Relaxed structures: CoNi3Sn2

Biaxial strain was applied to CoNi3Sn2 in the (0001) plane. Positive strain is tensile. The atoms and the rest of the lattice relaxed, so that the only stress is the imposed one.

CoNi3Sn2 (P-3m1), relaxed in r2SCAN:
{"group": "P-3m1", "cell": {"a": 4.222, "c": 5.236}, "sites": [["Co", "1a", 0, 0, 0], ["Ni", "1b", 0, 0, 0.5], ["Ni", "2d", "1/3", "2/3", 0.7319], ["Sn", "2d", "1/3", "2/3", 0.2327]]}

CoNi3Sn2 (P-3m1), relaxed in PBEsol:
{"group": "P-3m1", "cell": {"a": 4.208, "c": 5.218}, "sites": [["Co", "1a", 0, 0, 0], ["Ni", "1b", 0, 0, 0.5], ["Ni", "2d", "1/3", "2/3", 0.7308], ["Sn", "2d", "1/3", "2/3", 0.2322]]}

CoNi3Sn2 (P-3m1), relaxed in HSE06:
{"group": "P-3m1", "cell": {"a": 4.207, "c": 5.234}, "sites": [["Co", "1a", 0, 0, 0], ["Ni", "1b", 0, 0, 0.5], ["Ni", "2d", "1/3", "2/3", 0.739], ["Sn", "2d", "1/3", "2/3", 0.2365]]}

CoNi3Sn2 (P-3m1), -1.2% biaxial strain in the (0001) plane, relaxed in r2SCAN:
{"group": "P-3m1", "cell": {"a": 4.171, "c": 5.27}, "sites": [["Co", "1a", 0, 0, 0], ["Ni", "1b", 0, 0, 0.5], ["Ni", "2d", "1/3", "2/3", 0.7271], ["Sn", "2d", "1/3", "2/3", 0.2294]]}

CoNi3Sn2 (P-3m1), -1.2% biaxial strain in the (0001) plane, relaxed in PBEsol:
{"group": "P-3m1", "cell": {"a": 4.158, "c": 5.253}, "sites": [["Co", "1a", 0, 0, 0], ["Ni", "1b", 0, 0, 0.5], ["Ni", "2d", "1/3", "2/3", 0.7257], ["Sn", "2d", "1/3", "2/3", 0.2286]]}

CoNi3Sn2 (P-3m1), -1.2% biaxial strain in the (0001) plane, relaxed in HSE06:
{"group": "P-3m1", "cell": {"a": 4.157, "c": 5.268}, "sites": [["Co", "1a", 0, 0, 0], ["Ni", "1b", 0, 0, 0.5], ["Ni", "2d", "1/3", "2/3", 0.7352], ["Sn", "2d", "1/3", "2/3", 0.2337]]}

CoNi3Sn2 (P-3m1), -2.4% biaxial strain in the (0001) plane, relaxed in r2SCAN:
{"group": "P-3m1", "cell": {"a": 4.12, "c": 5.311}, "sites": [["Co", "1a", 0, 0, 0], ["Ni", "1b", 0, 0, 0.5], ["Ni", "2d", "1/3", "2/3", 0.7196], ["Sn", "2d", "1/3", "2/3", 0.2243]]}

CoNi3Sn2 (P-3m1), -2.4% biaxial strain in the (0001) plane, relaxed in PBEsol:
{"group": "P-3m1", "cell": {"a": 4.107, "c": 5.295}, "sites": [["Co", "1a", 0, 0, 0], ["Ni", "1b", 0, 0, 0.5], ["Ni", "2d", "1/3", "2/3", 0.7178], ["Sn", "2d", "1/3", "2/3", 0.2233]]}

CoNi3Sn2 (P-3m1), -2.4% biaxial strain in the (0001) plane, relaxed in HSE06:
{"group": "P-3m1", "cell": {"a": 4.107, "c": 5.307}, "sites": [["Co", "1a", 0, 0, 0], ["Ni", "1b", 0, 0, 0.5], ["Ni", "2d", "1/3", "2/3", 0.7296], ["Sn", "2d", "1/3", "2/3", 0.2297]]}

CoNi3Sn2 (P-3m1), -3.6% biaxial strain in the (0001) plane, relaxed in r2SCAN:
{"group": "P-3m1", "cell": {"a": 4.07, "c": 5.366}, "sites": [["Co", "1a", 0, 0, 0], ["Ni", "1b", 0, 0, 0.5], ["Ni", "2d", "1/3", "2/3", 0.7081], ["Sn", "2d", "1/3", "2/3", 0.2175]]}

CoNi3Sn2 (P-3m1), -3.6% biaxial strain in the (0001) plane, relaxed in PBEsol:
{"group": "P-3m1", "cell": {"a": 4.057, "c": 5.352}, "sites": [["Co", "1a", 0, 0, 0], ["Ni", "1b", 0, 0, 0.5], ["Ni", "2d", "1/3", "2/3", 0.7058], ["Sn", "2d", "1/3", "2/3", 0.2162]]}

CoNi3Sn2 (P-3m1), -3.6% biaxial strain in the (0001) plane, relaxed in HSE06:
{"group": "P-3m1", "cell": {"a": 4.056, "c": 5.358}, "sites": [["Co", "1a", 0, 0, 0], ["Ni", "1b", 0, 0, 0.5], ["Ni", "2d", "1/3", "2/3", 0.7198], ["Sn", "2d", "1/3", "2/3", 0.2234]]}

CoNi3Sn2 (P-3m1), -3.6% biaxial strain in the (0001) plane, other dimensions held, relaxed in r2SCAN:
{"group": "P-3m1", "cell": {"a": 4.07, "c": 5.236}, "sites": [["Co", "1a", 0, 0, 0], ["Ni", "1b", 0, 0, 0.5], ["Ni", "2d", "1/3", "2/3", 0.7139], ["Sn", "2d", "1/3", "2/3", 0.2204]]}

CoNi3Sn2 (P-3m1), -3.6% biaxial strain in the (0001) plane, other dimensions held, relaxed in PBEsol:
{"group": "P-3m1", "cell": {"a": 4.057, "c": 5.218}, "sites": [["Co", "1a", 0, 0, 0], ["Ni", "1b", 0, 0, 0.5], ["Ni", "2d", "1/3", "2/3", 0.7125], ["Sn", "2d", "1/3", "2/3", 0.2196]]}

CoNi3Sn2 (P-3m1), -3.6% biaxial strain in the (0001) plane, other dimensions held, relaxed in HSE06:
{"group": "P-3m1", "cell": {"a": 4.056, "c": 5.234}, "sites": [["Co", "1a", 0, 0, 0], ["Ni", "1b", 0, 0, 0.5], ["Ni", "2d", "1/3", "2/3", 0.7228], ["Sn", "2d", "1/3", "2/3", 0.2253]]}
